Relaxed structures: Sn4Ge11Si

In Sn4Ge11Si, one Sn atom in 12 (site 3 of 4) was replaced by Sb, Pb or Bi. All runs used one cell of 48 atoms, in which the atoms and the lattice relaxed.

Sn4Ge11Si (P3m1), relaxed in HSE06:
{"group": "P3m1", "cell": {"a": 4.156, "c": 27.436}, "sites": [["Ge", "1a", 0, 0, 0.9373], ["Ge", "1b", "1/3", "2/3", 0.0552], ["Ge", "1b", "1/3", "2/3", 0.2026], ["Ge", "1b", "1/3", "2/3", 0.2926], ["Ge", "1b", "1/3", "2/3", 0.4497], ["Ge", "1b", "1/3", "2/3", 0.5391], ["Ge", "1b", "1/3", "2/3", 0.6998], ["Ge", "1b", "1/3", "2/3", 0.9653], ["Ge", "1c", "2/3", "1/3", 0.0834], ["Ge", "1c", "2/3", "1/3", 0.1743], ["Ge", "1c", "2/3", "1/3", 0.5672], ["Si", "1a", 0, 0, 0.319], ["Sn", "1a", 0, 0, 0.4144], ["Sn", "1a", 0, 0, 0.8408], ["Sn", "1b", "1/3", "2/3", 0.795], ["Sn", "1c", "2/3", "1/3", 0.6644]]}

Sb substituting for Sn (site 3 of 4) in Sn4Ge11Si (P3m1), 1 in 12, relaxed in r2SCAN:
{"group": "P31m", "cell": {"a": 7.195, "c": 27.51}, "sites": [["Ge", "1a", 0, 0, 0.0839], ["Ge", "1a", 0, 0, 0.1745], ["Ge", "1a", 0, 0, 0.5644], ["Ge", "2b", "1/3", "2/3", 0.0839], ["Ge", "2b", "1/3", "2/3", 0.1745], ["Ge", "2b", "1/3", "2/3", 0.5659], ["Ge", "3c", 0, 0.3325, 0.4492], ["Ge", "3c", 0, 0.3332, 0.9662], ["Ge", "3c", 0, 0.3333, 0.2923], ["Ge", "3c", 0, 0.3333, 0.0557], ["Ge", "3c", 0, 0.3333, 0.2026], ["Ge", "3c", 0, 0.3357, 0.5383], ["Ge", "3c", 0, 0.3366, 0.7006], ["Ge", "3c", 0, 0.6664, 0.9385], ["Sb", "1a", 0, 0, 0.6633], ["Si", "3c", 0, 0.6666, 0.3184], ["Sn", "2b", "1/3", "2/3", 0.6623], ["Sn", "3c", 0, 0.3315, 0.7961], ["Sn", "3c", 0, 0.6654, 0.842], ["Sn", "3c", 0, 0.6662, 0.4137]]}

Sb substituting for Sn (site 3 of 4) in Sn4Ge11Si (P3m1), 1 in 12, relaxed in PBEsol:
{"group": "P31m", "cell": {"a": 7.16, "c": 27.591}, "sites": [["Ge", "1a", 0, 0, 0.0847], ["Ge", "1a", 0, 0, 0.175], ["Ge", "1a", 0, 0, 0.5635], ["Ge", "2b", "1/3", "2/3", 0.0847], ["Ge", "2b", "1/3", "2/3", 0.175], ["Ge", "2b", "1/3", "2/3", 0.565], ["Ge", "3c", 0, 0.3324, 0.4487], ["Ge", "3c", 0, 0.3333, 0.2923], ["Ge", "3c", 0, 0.3333, 0.203], ["Ge", "3c", 0, 0.3333, 0.0566], ["Ge", "3c", 0, 0.3334, 0.9673], ["Ge", "3c", 0, 0.3357, 0.5375], ["Ge", "3c", 0, 0.3362, 0.6998], ["Ge", "3c", 0, 0.6667, 0.9397], ["Sb", "1a", 0, 0, 0.6617], ["Si", "3c", 0, 0.6666, 0.3182], ["Sn", "2b", "1/3", "2/3", 0.6611], ["Sn", "3c", 0, 0.329, 0.7951], ["Sn", "3c", 0, 0.6628, 0.8435], ["Sn", "3c", 0, 0.666, 0.4129]]}

Sb substituting for Sn (site 3 of 4) in Sn4Ge11Si (P3m1), 1 in 12, relaxed in HSE06:
{"group": "P31m", "cell": {"a": 7.204, "c": 27.488}, "sites": [["Ge", "1a", 0, 0, 0.4351], ["Ge", "1a", 0, 0, 0.8255], ["Ge", "1a", 0, 0, 0.9163], ["Ge", "2b", "1/3", "2/3", 0.4337], ["Ge", "2b", "1/3", "2/3", 0.8255], ["Ge", "2b", "1/3", "2/3", 0.9163], ["Ge", "3c", 0, 0.3335, 0.0621], ["Ge", "3c", 0, 0.6637, 0.2995], ["Ge", "3c", 0, 0.6643, 0.4613], ["Ge", "3c", 0, 0.6667, 0.7973], ["Ge", "3c", 0, 0.6667, 0.7074], ["Ge", "3c", 0, 0.6667, 0.9445], ["Ge", "3c", 0, 0.6668, 0.0343], ["Ge", "3c", 0, 0.6675, 0.5507], ["Sb", "1a", 0, 0, 0.3365], ["Si", "3c", 0, 0.3335, 0.6813], ["Sn", "2b", "1/3", "2/3", 0.3374], ["Sn", "3c", 0, 0.3339, 0.5861], ["Sn", "3c", 0, 0.3352, 0.1586], ["Sn", "3c", 0, 0.6692, 0.2039]]}

Pb substituting for Sn (site 3 of 4) in Sn4Ge11Si (P3m1), 1 in 12, relaxed in r2SCAN:
{"group": "P31m", "cell": {"a": 7.2, "c": 27.505}, "sites": [["Ge", "1a", 0, 0, 0.4358], ["Ge", "1a", 0, 0, 0.8256], ["Ge", "1a", 0, 0, 0.9162], ["Ge", "2b", "1/3", "2/3", 0.4334], ["Ge", "2b", "1/3", "2/3", 0.8256], ["Ge", "2b", "1/3", "2/3", 0.9162], ["Ge", "3c", 0, 0.3331, 0.0616], ["Ge", "3c", 0, 0.6605, 0.2994], ["Ge", "3c", 0, 0.6656, 0.462], ["Ge", "3c", 0, 0.6658, 0.551], ["Ge", "3c", 0, 0.6666, 0.9443], ["Ge", "3c", 0, 0.6666, 0.7078], ["Ge", "3c", 0, 0.6666, 0.0338], ["Ge", "3c", 0, 0.6666, 0.7975], ["Pb", "1a", 0, 0, 0.3367], ["Si", "3c", 0, 0.3332, 0.6817], ["Sn", "2b", "1/3", "2/3", 0.336], ["Sn", "3c", 0, 0.3325, 0.158], ["Sn", "3c", 0, 0.3328, 0.5863], ["Sn", "3c", 0, 0.6656, 0.2046]]}

Pb substituting for Sn (site 3 of 4) in Sn4Ge11Si (P3m1), 1 in 12, relaxed in PBEsol:
{"group": "P31m", "cell": {"a": 7.177, "c": 27.501}, "sites": [["Ge", "1a", 0, 0, 0.4363], ["Ge", "1a", 0, 0, 0.8252], ["Ge", "1a", 0, 0, 0.9159], ["Ge", "2b", "1/3", "2/3", 0.4339], ["Ge", "2b", "1/3", "2/3", 0.8252], ["Ge", "2b", "1/3", "2/3", 0.9158], ["Ge", "3c", 0, 0.3334, 0.7972], ["Ge", "3c", 0, 0.3334, 0.7077], ["Ge", "3c", 0, 0.3334, 0.9438], ["Ge", "3c", 0, 0.3334, 0.0333], ["Ge", "3c", 0, 0.3341, 0.5512], ["Ge", "3c", 0, 0.3345, 0.4623], ["Ge", "3c", 0, 0.3395, 0.2996], ["Ge", "3c", 0, 0.6669, 0.061], ["Pb", "1a", 0, 0, 0.3374], ["Si", "3c", 0, 0.6668, 0.6819], ["Sn", "2b", "1/3", "2/3", 0.3367], ["Sn", "3c", 0, 0.3344, 0.2051], ["Sn", "3c", 0, 0.6672, 0.5868], ["Sn", "3c", 0, 0.6675, 0.1573]]}

Pb substituting for Sn (site 3 of 4) in Sn4Ge11Si (P3m1), 1 in 12, relaxed in HSE06:
{"group": "P31m", "cell": {"a": 7.207, "c": 27.482}, "sites": [["Ge", "1a", 0, 0, 0.0835], ["Ge", "1a", 0, 0, 0.1743], ["Ge", "1a", 0, 0, 0.565], ["Ge", "2b", "1/3", "2/3", 0.0836], ["Ge", "2b", "1/3", "2/3", 0.1743], ["Ge", "2b", "1/3", "2/3", 0.567], ["Ge", "3c", 0, 0.3334, 0.2025], ["Ge", "3c", 0, 0.3334, 0.2924], ["Ge", "3c", 0, 0.3334, 0.0555], ["Ge", "3c", 0, 0.3334, 0.9657], ["Ge", "3c", 0, 0.334, 0.4491], ["Ge", "3c", 0, 0.3343, 0.5384], ["Ge", "3c", 0, 0.339, 0.7007], ["Ge", "3c", 0, 0.6669, 0.9377], ["Pb", "1a", 0, 0, 0.6639], ["Si", "3c", 0, 0.6668, 0.3187], ["Sn", "2b", "1/3", "2/3", 0.6644], ["Sn", "3c", 0, 0.3342, 0.7956], ["Sn", "3c", 0, 0.6671, 0.4139], ["Sn", "3c", 0, 0.6672, 0.8413]]}

Bi substituting for Sn (site 3 of 4) in Sn4Ge11Si (P3m1), 1 in 12, relaxed in r2SCAN:
{"group": "P31m", "cell": {"a": 7.204, "c": 27.594}, "sites": [["Bi", "1a", 0, 0, 0.3362], ["Ge", "1a", 0, 0, 0.4384], ["Ge", "1a", 0, 0, 0.8255], ["Ge", "1a", 0, 0, 0.9159], ["Ge", "2b", "1/3", "2/3", 0.4345], ["Ge", "2b", "1/3", "2/3", 0.8255], ["Ge", "2b", "1/3", "2/3", 0.9159], ["Ge", "3c", 0, 0.3331, 0.0607], ["Ge", "3c", 0, 0.6533, 0.2979], ["Ge", "3c", 0, 0.6643, 0.463], ["Ge", "3c", 0, 0.6661, 0.5517], ["Ge", "3c", 0, 0.6665, 0.7082], ["Ge", "3c", 0, 0.6666, 0.7975], ["Ge", "3c", 0, 0.6666, 0.944], ["Ge", "3c", 0, 0.6666, 0.0332], ["Si", "3c", 0, 0.3332, 0.6822], ["Sn", "2b", "1/3", "2/3", 0.3374], ["Sn", "3c", 0, 0.3329, 0.587], ["Sn", "3c", 0, 0.3343, 0.1572], ["Sn", "3c", 0, 0.6675, 0.2031]]}

Bi substituting for Sn (site 3 of 4) in Sn4Ge11Si (P3m1), 1 in 12, relaxed in PBEsol:
{"group": "P31m", "cell": {"a": 7.171, "c": 27.639}, "sites": [["Bi", "1a", 0, 0, 0.6624], ["Ge", "1a", 0, 0, 0.0847], ["Ge", "1a", 0, 0, 0.1749], ["Ge", "1a", 0, 0, 0.5608], ["Ge", "2b", "1/3", "2/3", 0.0847], ["Ge", "2b", "1/3", "2/3", 0.1749], ["Ge", "2b", "1/3", "2/3", 0.5648], ["Ge", "3c", 0, 0.3334, 0.0568], ["Ge", "3c", 0, 0.3334, 0.2028], ["Ge", "3c", 0, 0.3334, 0.9677], ["Ge", "3c", 0, 0.3334, 0.292], ["Ge", "3c", 0, 0.3337, 0.448], ["Ge", "3c", 0, 0.336, 0.5365], ["Ge", "3c", 0, 0.3463, 0.7014], ["Ge", "3c", 0, 0.6669, 0.9401], ["Si", "3c", 0, 0.6668, 0.3177], ["Sn", "2b", "1/3", "2/3", 0.6613], ["Sn", "3c", 0, 0.3311, 0.796], ["Sn", "3c", 0, 0.6643, 0.844], ["Sn", "3c", 0, 0.6669, 0.4123]]}

Bi substituting for Sn (site 3 of 4) in Sn4Ge11Si (P3m1), 1 in 12, relaxed in HSE06:
{"group": "P31m", "cell": {"a": 7.213, "c": 27.561}, "sites": [["Bi", "1a", 0, 0, 0.3358], ["Ge", "1a", 0, 0, 0.4378], ["Ge", "1a", 0, 0, 0.8255], ["Ge", "1a", 0, 0, 0.9162], ["Ge", "2b", "1/3", "2/3", 0.4341], ["Ge", "2b", "1/3", "2/3", 0.8256], ["Ge", "2b", "1/3", "2/3", 0.9162], ["Ge", "3c", 0, 0.3332, 0.0614], ["Ge", "3c", 0, 0.6537, 0.2979], ["Ge", "3c", 0, 0.6643, 0.4626], ["Ge", "3c", 0, 0.6662, 0.5517], ["Ge", "3c", 0, 0.6665, 0.7079], ["Ge", "3c", 0, 0.6666, 0.9442], ["Ge", "3c", 0, 0.6666, 0.7975], ["Ge", "3c", 0, 0.6667, 0.0337], ["Si", "3c", 0, 0.3332, 0.6818], ["Sn", "2b", "1/3", "2/3", 0.3371], ["Sn", "3c", 0, 0.3329, 0.5868], ["Sn", "3c", 0, 0.3338, 0.1579], ["Sn", "3c", 0, 0.667, 0.203]]}
